Relaxed structures: TaNbO5

A uniaxial stress strained TaNbO5 along [001]. Positive strain is tensile. Indices refer to the conventional cell of the ordered crystal (Pm). The atoms and the rest of the lattice relaxed, so that the only stress is the imposed one.

TaNbO5 (Pm), -3% uniaxial strain along [001], relaxed in PBE (VASP):
{"group": "Pm", "cell": {"a": 3.894, "b": 3.871, "c": 6.636, "beta": 102.43}, "sites": [["Nb", "1a", 0.6576, 0, 0.787], ["O", "1a", 0.2062, 0, 0.8711], ["O", "1a", 0.4955, 0, 0.5006], ["O", "1a", 0.7977, 0, 0.1322], ["O", "1b", 0.3058, 0.5, 0.2101], ["O", "1b", 0.704, 0.5, 0.7961], ["Ta", "1a", 0.3332, 0, 0.2029]]}

TaNbO5 (Pm), -1.5% uniaxial strain along [001], relaxed in PBE (VASP):
{"group": "Pm", "cell": {"a": 3.881, "b": 3.878, "c": 6.738, "beta": 104.19}, "sites": [["Nb", "1a", 0.6474, 0, 0.7864], ["O", "1a", 0.1978, 0, 0.8709], ["O", "1a", 0.493, 0, 0.5004], ["O", "1a", 0.8064, 0, 0.1326], ["O", "1b", 0.3283, 0.5, 0.208], ["O", "1b", 0.6854, 0.5, 0.7985], ["Ta", "1a", 0.3417, 0, 0.2031]]}

TaNbO5 (Pm), +1.5% uniaxial strain along [001], relaxed in PBE (VASP):
{"group": "Pm", "cell": {"a": 3.859, "b": 3.879, "c": 6.828, "beta": 104.59}, "sites": [["Nb", "1a", 0.1425, 0, 0.7842], ["O", "1a", 0.3091, 0, 0.1313], ["O", "1a", 0.6957, 0, 0.8724], ["O", "1a", 0.9912, 0, 0.5003], ["O", "1b", 0.1784, 0.5, 0.7973], ["O", "1b", 0.8381, 0.5, 0.21], ["Ta", "1a", 0.8449, 0, 0.2044]]}

TaNbO5 (Pm), +3% uniaxial strain along [001], relaxed in PBE (VASP):
{"group": "Pm", "cell": {"a": 3.849, "b": 3.871, "c": 6.818, "beta": 102.77}, "sites": [["Nb", "1a", 0.148, 0, 0.7823], ["O", "1a", 0.3018, 0, 0.1298], ["O", "1a", 0.7037, 0, 0.8744], ["O", "1a", 0.9925, 0, 0.5004], ["O", "1b", 0.1947, 0.5, 0.7935], ["O", "1b", 0.8188, 0.5, 0.2138], ["Ta", "1a", 0.8405, 0, 0.2057]]}

TaNbO5 (Pm), +3% uniaxial strain along [001], other dimensions held, relaxed in PBE (VASP):
{"group": "Pm", "cell": {"a": 3.875, "b": 3.882, "c": 7.019, "beta": 105.6}, "sites": [["Nb", "1a", 0.1472, 0, 0.779], ["O", "1a", 0.011, 0, 0.5002], ["O", "1a", 0.3131, 0, 0.1321], ["O", "1a", 0.6862, 0, 0.8737], ["O", "1b", 0.1428, 0.5, 0.7975], ["O", "1b", 0.8456, 0.5, 0.2138], ["Ta", "1a", 0.8541, 0, 0.2037]]}
